Trigonal Sc3Ti5N8 from first principles

The starting structure is a calculated one from the Alexandria database (agm005710148).

The geometry is from r2SCAN (our DFT code, 500 eV cutoff) under symmetry constraints. Values from PBEsol (our DFT code), the machine-learned potential PET-MAD-S 1.6 and the hybrid HSE12s (our DFT code) follow a separate relaxation.

Computing times, on virtual CPUs of a shared AMD EPYC server
Method | k-points | One run
r2SCAN (our DFT code) | 7×7×7 | 69 s on 1 CPU
r2SCAN (VASP) | 7×7×7 | not given
PBEsol (our DFT code) | 7×7×7 | 35 s on 1 CPU
MS0 (VASP) | 7×7×7 | not given
r2SCAN+rVV10 (VASP) | 7×7×7 | not given
HSE12s (our DFT code) | 7×7×7 | 61 s on 8 CPUs
HSE06 (our DFT code) | 7×7×7 | 56 s on 8 CPUs
PET-MAD-S 1.6 | n/a | under 1 s on 1 CPU
PBEsol+DMFT (w2dynamics) | 8×8×8 | not given
One run is the wall time to compute the 16-atom cell from scratch, at fixed geometry with those k-points, plus any analysis of its bands, orbitals and charges, which differs between methods. DMFT's k-points and times are for primitive cells, which can have fewer atoms, and one run covers its bands and all the iterations of its loop.

HSE12s tends to make a metal's bands too wide and its moments too large, so a GGA is often nearer to measurement. HSE12s is a refit of the screened hybrid HSE06, with more exact exchange of half the range. The density of states is a broadened average over interpolated bands, and can be 20% or more from the value at the Fermi level itself.

The crystal is trigonal, R-3m (No. 166, hexagonal axes), with a = 6.103 Å, c = 15.006 Å. Its sites are N 6c (0, 0, 0.2547), 18h (0.1696, 0.3392, 0.0804); Sc 9d (0, 1/2, 1/2); Ti 3a (0, 0, 0), 3b (0, 0, 1/2), 9e (0, 1/2, 0).

At 0 K, PBEsol finds no imaginary vibration at the zone centre.

Formation energy (eV/atom): r2SCAN gives −2.039, PBEsol gives −1.986, PET-MAD-S 1.6 gives −2.086
Bulk modulus (GPa): PBEsol gives 266, PET-MAD-S 1.6 gives 243
Density of states within 0.4 eV of E_F (states/eV per atom): r2SCAN gives 0.34, PBEsol gives 0.34, HSE12s gives 0.26
Shear modulus (GPa): PBEsol gives 194, PET-MAD-S 1.6 gives 167